Relaxed structures: WMoS3Se

In WMoS3Se, one W atom in 6 (site 2 of 2) was replaced by Ti or V. All runs used one cell of 36 atoms, in which the atoms and the lattice relaxed.

WMoS3Se (P-6m2), relaxed in r2SCAN+D3(BJ):
{"group": "P-6m2", "cell": {"a": 3.199, "c": 25.101}, "sites": [["Mo", "2i", "2/3", "1/3", 0.2552], ["S", "2g", 0, 0, 0.3162], ["S", "2i", "2/3", "1/3", 0.0618], ["S", "2i", "2/3", "1/3", 0.4382], ["Se", "2g", 0, 0, 0.1874], ["W", "1a", 0, 0, 0], ["W", "1b", 0, 0, 0.5]]}

WMoS3Se (P-6m2), relaxed in rVV10:
{"group": "P-6m2", "cell": {"a": 3.247, "c": 25.284}, "sites": [["Mo", "2i", "2/3", "1/3", 0.2555], ["S", "2g", 0, 0, 0.3169], ["S", "2i", "2/3", "1/3", 0.0623], ["S", "2i", "2/3", "1/3", 0.4378], ["Se", "2g", 0, 0, 0.1868], ["W", "1a", 0, 0, 0], ["W", "1b", 0, 0, 0.5]]}

Ti substituting for W (site 2 of 2) in WMoS3Se (P-6m2), 1 in 6, spin-polarized, relaxed in r2SCAN+D3(BJ):
{"group": "P-62m", "cell": {"a": 5.57, "c": 24.912}, "sites": [["Mo", "6i", 0, 0.3334, 0.2565], ["S", "2e", 0, 0, 0.3177], ["S", "4h", "1/3", "2/3", 0.3177], ["S", "6i", 0, "1/3", 0.062], ["S", "6i", 0, 0.3377, 0.4387], ["Se", "2e", 0, 0, 0.1884], ["Se", "4h", "1/3", "2/3", 0.1884], ["Ti", "1b", 0, 0, 0.5], ["W", "1a", 0, 0, 0], ["W", "2c", "1/3", "2/3", 0], ["W", "2d", "1/3", "2/3", 0.5]]}

Ti substituting for W (site 2 of 2) in WMoS3Se (P-6m2), 1 in 6, spin-polarized, relaxed in rVV10:
{"group": "P-62m", "cell": {"a": 5.653, "c": 25.1}, "sites": [["Mo", "6i", 0, 0.3334, 0.2567], ["S", "2e", 0, 0, 0.3182], ["S", "4h", "1/3", "2/3", 0.3183], ["S", "6i", 0, "1/3", 0.0625], ["S", "6i", 0, 0.3372, 0.4383], ["Se", "2e", 0, 0, 0.1878], ["Se", "4h", "1/3", "2/3", 0.1878], ["Ti", "1b", 0, 0, 0.5], ["W", "1a", 0, 0, 0], ["W", "2c", "1/3", "2/3", 0], ["W", "2d", "1/3", "2/3", 0.5]]}

V substituting for W (site 2 of 2) in WMoS3Se (P-6m2), 1 in 6, spin-polarized, relaxed in r2SCAN+D3(BJ):
{"group": "P-62m", "cell": {"a": 5.544, "c": 24.893}, "sites": [["Mo", "6i", 0, 0.3334, 0.2572], ["S", "2e", 0, 0, 0.3185], ["S", "4h", "1/3", "2/3", 0.3186], ["S", "6i", 0, 0.3274, 0.4393], ["S", "6i", 0, "1/3", 0.0623], ["Se", "2e", 0, 0, 0.1889], ["Se", "4h", "1/3", "2/3", 0.1889], ["V", "1b", 0, 0, 0.5], ["W", "1a", 0, 0, 0], ["W", "2c", "1/3", "2/3", 0], ["W", "2d", "1/3", "2/3", 0.5]]}

V substituting for W (site 2 of 2) in WMoS3Se (P-6m2), 1 in 6, spin-polarized, relaxed in rVV10:
{"group": "P-62m", "cell": {"a": 5.628, "c": 25.103}, "sites": [["Mo", "6i", 0, 0.3334, 0.2573], ["S", "2e", 0, 0, 0.3189], ["S", "4h", "1/3", "2/3", 0.319], ["S", "6i", 0, 0.3274, 0.4389], ["S", "6i", 0, "1/3", 0.0627], ["Se", "2e", 0, 0, 0.1881], ["Se", "4h", "1/3", "2/3", 0.1881], ["V", "1b", 0, 0, 0.5], ["W", "1a", 0, 0, 0], ["W", "2c", "1/3", "2/3", 0], ["W", "2d", "1/3", "2/3", 0.5]]}
